Relaxed structures: HfTiO4

Films of HfTiO4 with (010) faces were cut to different thicknesses. Each has the bulk's composition, and bare surfaces. Indices refer to the conventional cell of the ordered crystal (P21/m). The in-plane lattice was held at the bulk's, and all atoms relaxed.

The (010) surface of HfTiO4 (P21/m), 7.3 Å film, relaxed in PBE (VASP):
24
Lattice="6.9746 0.0014 0 -2.2693 5.5999 0 0 0 18.4554" pbc="T T F"
O -0.245 5.454 6.049
O 5.104 3.253 6.138
O 2.915 5.569 6.363
O 1.515 2.897 6.47
Ti -0.233 3.779 6.729
Hf 3.318 3.695 6.862
Hf 1.638 0.999 7.65
O -0.263 1.728 7.831
O 3.491 1.78 7.884
Ti 5.154 0.829 7.97
O -0.424 4.602 8.385
O 3.184 4.594 8.651
O 1.521 1.007 9.804
O 5.129 0.999 10.07
Ti -0.449 4.772 10.485
O 1.214 3.821 10.571
O 4.969 3.873 10.624
Hf 3.067 4.602 10.805
Hf 1.387 1.906 11.593
Ti 4.938 1.823 11.727
O 3.19 2.704 11.985
O 1.791 0.032 12.092
O -0.399 2.349 12.317
O 4.95 0.147 12.406
